Relaxed structures: Hf3NbO8

One point defect at a time was put into Hf3NbO8: O vacancy (site 4 of 6); Hf vacancy (site 1 of 2). The perfect cell has 24 atoms. Its lattice was held, and the atoms relaxed.

A neutral O vacancy (site 4 of 6) in Hf3NbO8 (Pmm2), 24-atom cell, relaxed in PBEsol (VASP):
23
Lattice="-3.5512 0 -5.089 3.5512 0 -5.089 0 -7.0882 0" pbc="T T T"
Hf -0.019 -3.544 -10.14
O -0.023 -5.338 -9.15
O -0.023 -1.75 -9.15
Hf -1.776 -5.352 -7.603
Hf -1.776 -1.736 -7.603
O 0.027 -5.436 -6.595
O 0.027 -1.653 -6.595
O -1.776 -3.544 -6.158
O 1.776 -3.544 -6.155
O -1.776 0 -6.096
Nb 0.253 0 -5.198
Nb 3.298 0 -5.198
Hf 0.019 -3.544 -5.051
O 0.023 -5.338 -4.061
O 0.023 -1.75 -4.061
O 1.776 0 -3.674
O -1.776 -3.544 -3.647
O 1.776 -3.544 -3.57
O -1.776 0 -3.314
Hf -1.776 -5.29 -2.563
Hf -1.776 -1.798 -2.563
O -0.027 -5.436 -1.506
O -0.027 -1.653 -1.506

A neutral Hf vacancy (site 1 of 2) in Hf3NbO8 (Pmm2), 24-atom cell, relaxed in PBEsol (VASP):
23
Lattice="-3.5512 0 -5.089 3.5512 0 -5.089 0 -7.0882 0" pbc="T T T"
Nb -0.012 -6.876 -10.039
O -0.078 -1.684 -9.299
O -0.151 -5.256 -9.053
O 0.031 -1.83 -6.756
O -0.275 -5.532 -6.334
O 1.776 -3.552 -6.251
O -1.776 -3.48 -6.337
O 1.776 -0.087 -5.781
O -1.776 -0.408 -5.721
Hf 0.01 -3.539 -5.207
Nb 0.012 -6.876 -4.95
O 0.078 -1.684 -4.21
O 0.151 -5.256 -3.964
O -1.776 -3.442 -3.912
O 1.776 -3.46 -3.762
O -1.776 -0.013 -3.608
O 1.776 -7.026 -3.35
Hf -1.776 -1.913 -2.655
Hf 1.776 -5.134 -2.592
Hf 1.776 -1.794 -2.598
O -0.031 -1.83 -1.667
O 0.275 -5.532 -1.245
Hf -0.01 -3.539 -0.118
